Crystal record: K3RbPd6Te8 (C2)

K3RbPd6Te8 was built from Rb2Pd3Se4 (Fddd) by replacing Se by Te, then replacing 75% of the Rb by K in an ordered pattern.

VASP relaxed the cell in PBE, with PBE PAW potentials (K_sv, Rb_sv, Pd, Te), a 450 eV cutoff, Gaussian smearing of 0.02 eV. That geometry also served for the hybrid HSE06@PBE (GPAW). A copy was also relaxed with the machine-learned potential MACE-MPA-0.

Computing times, on virtual CPUs of a shared server
Method | k-points | One run
PBE (VASP) | 4×4×4 | not given
HSE06@PBE (GPAW) | 2×2×2 | 6.5 min on 6 CPUs
MACE-MPA-0 | n/a | under 1 s on 1 CPU
One run is the wall time to compute the 18-atom cell from scratch, at fixed geometry with those k-points, plus any analysis of its bands, orbitals and charges, which differs between methods.

Spin-orbit coupling is left out of the properties listed below, though the crystal holds Te. In PBE, the conduction edge lies off the points of symmetry and was only roughly located, which at times puts the electron mass 10% or more off. In PBE, the valence edge lies off the points of symmetry and was only roughly located, which at times puts the hole mass 10% or more off.

The crystal is monoclinic, C2 (No. 5), with a = 6.876 Å, b = 28.161 Å, c = 6.817 Å, β = 119.8°. Its sites are Te 4c (0.177, 0.0645, 0.335), 4c (0.323, 0.6856, 0.164), 4c (0.160, 0.3106, 0.834), 4c (0.160, 0.9395, 0.335); K 2a (0, 0.5693, 0), 2b (0, 0.8191, 1/2), 2b (0, 0.6808, 1/2); Rb 2a (0, 0.4298, 0); Pd 2a (0, 0.7497, 0), 2b (0, 0.0038, 1/2), 2b (0, 0.5004, 1/2), 2a (0, 0.0022, 0), 2b (0, 0.2479, 1/2), 2a (0, 0.2467, 0).

At 0 K, MACE-MPA-0 finds a vibration that is very soft or unstable.

Band gap (eV): PBE gives 0.39, HSE06@PBE gives 0.90
Formation energy (eV/atom): PBE gives −0.633, MACE-MPA-0 gives −0.634
Volume per atom (Å³): PBE gives 31.82, MACE-MPA-0 gives 30.98
Harmonic-mean electron mass (m_e): PBE gives 0.467
Harmonic-mean hole mass (m_e): PBE gives 0.71

In PBE the gap is indirect; the valence edge is mainly Te p and Pd d; the conduction edge is mainly Pd d and Te p.